Monoclinic Ta2Nb2CN from first principles

Ta2Nb2CN was derived from Ta2V2CN (Pm; itself made from Ta2N by substitution) by replacing V by Nb.

How was it computed?
Structure relaxed by r2SCAN in our DFT code. Relaxed separately: PBEsol (our DFT code).

Computing times, on virtual CPUs of a shared AMD EPYC server
Method | k-points | One run
r2SCAN (our DFT code) | 8×12×7 | 89 s on 1 CPU
PBEsol (our DFT code) | 8×12×7 | 53 s on 1 CPU
SCAN (VASP) | 8×12×7 | not given
HSE06 (our DFT code) | 7×10×6 | 75 s on 4 CPUs
One run is the wall time to compute the 6-atom cell from scratch, at fixed geometry with those k-points, plus any analysis of its bands, orbitals and charges, which differs between methods.

The formation energy's elemental references include diamond-cubic C. The plasma energy is the unscreened one, from the bands' slopes on the Fermi surface, which was sampled on a fine grid of its own, and not on the k-mesh. It is not the plasmon's energy, which is shifted by transitions between bands. Among metals that have been measured, Drude fits to optical data mostly come within 10% of such values for simple and noble metals. They are up to about 40% lower for transition metals and their compounds, and lower still for strongly correlated ones. The mean over directions is a root mean square. Spin-orbit coupling can matter with Ta: in tests on metals with 5d elements, it lowered the plasma energy by 5% typically and 17% at most. The resistivity is only the part that phonons cause in a perfect, ordered crystal, by the Boltzmann equation with harmonic phonons and no thermal expansion. In tests, half of 74 compounds measured 1.1 to 2 times r2SCAN's value, or 1.2 to 2.1 times PBEsol's, in part from their defects. A quarter measured more, carbides often several times as much, and a few about a third less than was computed. Spin-orbit coupling is left out, and can matter with Ta: in tests with Ta, W, Re, Ir and Pt, leaving it out put the resistivity 4 to 36% low. The mean over directions is the inverse of the mean conductivity, and is near a polycrystal's value.

Where are the atoms?
data_Ta2Nb2CN
_symmetry_space_group_name_H-M 'Pm'
_symmetry_Int_Tables_number 6
_cell_length_a 4.905
_cell_length_b 3.115
_cell_length_c 5.391
_cell_angle_alpha 90
_cell_angle_beta 90.06
_cell_angle_gamma 90
loop_
_atom_site_label
_atom_site_fract_x
_atom_site_fract_y
_atom_site_fract_z
C1 0.9988 0 0.9998
N1 0.9959 0.5 0.5002
Nb1 0.2537 0.5 0.1674
Nb2 0.2529 0 0.6673
Ta1 0.7501 0 0.3321
Ta2 0.7487 0.5 0.8332

What does the calculation predict?
Property | Method and value
Formation energy (eV/atom) | r2SCAN gives −0.822, PBEsol gives −0.801
Volume per atom (Å³) | r2SCAN gives 13.73, PBEsol gives 13.51
Resistivity from phonons at 300 K (mean over directions), in μΩ cm | r2SCAN gives 18.9, PBEsol gives 17.1
Drude plasma energy (mean over directions), in eV | r2SCAN gives 5.30, PBEsol gives 5.02

It has no band gap in r2SCAN, and the states at the Fermi level are mainly Nb d and Ta d. It has none in HSE06 either.

What is known of its stability?
At 0 K, r2SCAN finds no imaginary vibration in a supercell of 144 atoms.